Relaxed structures: CoCuInBi

Films of CoCuInBi with (010) faces were cut to different thicknesses. Each has the bulk's composition, and bare surfaces. Indices refer to the conventional cell of the ordered crystal (Pmc21). The in-plane lattice was held at the bulk's, and all atoms relaxed.

The (010) surface of CoCuInBi (Pmc21), 5.5 Å film, spin-polarized, relaxed in PBEsol:
8
Lattice="6.4408 0 0 0 3.9835 0 0 0 17.172" pbc="T T F"
Bi 1.955 0 6.486
Cu 0.261 1.992 6.772
In 4.411 1.992 7.907
Co 6.255 0 8.23
Co 3.034 0 8.942
In 1.191 1.992 9.265
Cu 3.482 1.992 10.4
Bi 5.175 0 10.686

The (010) surface of CoCuInBi (Pmc21), 11.0 Å film, relaxed in PBEsol:
16
Lattice="6.4408 0 0 0 3.9835 0 0 0 22.648" pbc="T T F"
Bi 2 0 6.504
Cu 0.231 1.992 6.734
In 4.38 1.992 7.96
Co 6.295 0 8.143
Co 2.979 0 9.06
In 1.207 1.992 9.185
Bi 5.301 0 10.561
Cu 3.372 1.992 10.633
Cu 0.151 1.992 12.015
Bi 2.08 0 12.087
In 4.428 1.992 13.463
Co 6.199 0 13.588
Co 3.074 0 14.505
In 1.159 1.992 14.687
Cu 3.451 1.992 15.914
Bi 5.22 0 16.144

The (010) surface of CoCuInBi (Pmc21), 16.4 Å film, relaxed in PBEsol:
24
Lattice="6.4408 0 0 0 3.9835 0 0 0 28.1239" pbc="T T F"
Bi 2.036 0 6.456
Cu 0.275 1.992 6.703
In 4.417 1.992 7.915
Co 6.327 0 8.11
Co 3.045 0 8.995
In 1.261 1.992 9.154
Bi 5.311 0 10.515
Cu 3.388 1.992 10.65
Cu 0.017 1.992 11.988
Bi 2.086 0 12.1
Co 6.18 0 13.475
In 4.301 1.992 13.517
Co 2.96 0 14.649
In 1.081 1.992 14.607
Bi 5.306 0 16.024
Cu 3.237 1.992 16.136
Cu 0.168 1.992 17.474
Bi 2.091 0 17.609
In 4.482 1.992 18.97
Co 6.265 0 19.129
Co 3.106 0 20.013
In 1.197 1.992 20.209
Cu 3.496 1.992 21.42
Bi 5.256 0 21.668
